Relaxed structures: SnTe

In SnTe, every Te atom was replaced by S or Se. Each began in the structure of SnTe, and the atoms and the lattice relaxed within its symmetry.

SnTe (Fm-3m), relaxed in RPBE (VASP):
{"group": "Fm-3m", "cell": {"a": 6.485}, "sites": [["Sn", "4a", 0, 0, 0], ["Te", "4b", 0, 0, 0.5]]}

SnS (Fm-3m), unstable to distortion according to a learned potential, relaxed in RPBE (VASP):
{"group": "Fm-3m", "cell": {"a": 5.909}, "sites": [["S", "4b", 0, 0, 0.5], ["Sn", "4a", 0, 0, 0]]}

SnSe (Fm-3m), relaxed in RPBE (VASP):
{"group": "Fm-3m", "cell": {"a": 6.126}, "sites": [["Se", "4b", 0, 0, 0.5], ["Sn", "4a", 0, 0, 0]]}
